Relaxed structures: WO2

The crystal structure of WO2 was changed from P63/mmc to R3m, fluorite or rutile. The composition was held, and the atoms and the lattice relaxed within each structure's symmetry.

WO2 (R3m), relaxed in PBE+D3(BJ) (VASP):
{"group": "R3m", "cell": {"a": 2.831, "c": 15.002}, "sites": [["O", "3a", 0, 0, 0.2514], ["O", "3a", 0, 0, 0.4167], ["W", "3a", 0, 0, 0.0007]]}

WO2 (Fm-3m), relaxed in PBE+D3(BJ) (VASP):
{"group": "Fm-3m", "cell": {"a": 4.923}, "sites": [["O", "8c", 0.25, 0.25, 0.25], ["W", "4a", 0, 0, 0]]}

WO2 (P42/mnm), relaxed in PBE+D3(BJ) (VASP):
{"group": "P4_2/mnm", "cell": {"a": 4.987, "c": 2.695}, "sites": [["O", "4f", 0.2196, 0.7804, 0.5], ["W", "2a", 0, 0, 0]]}
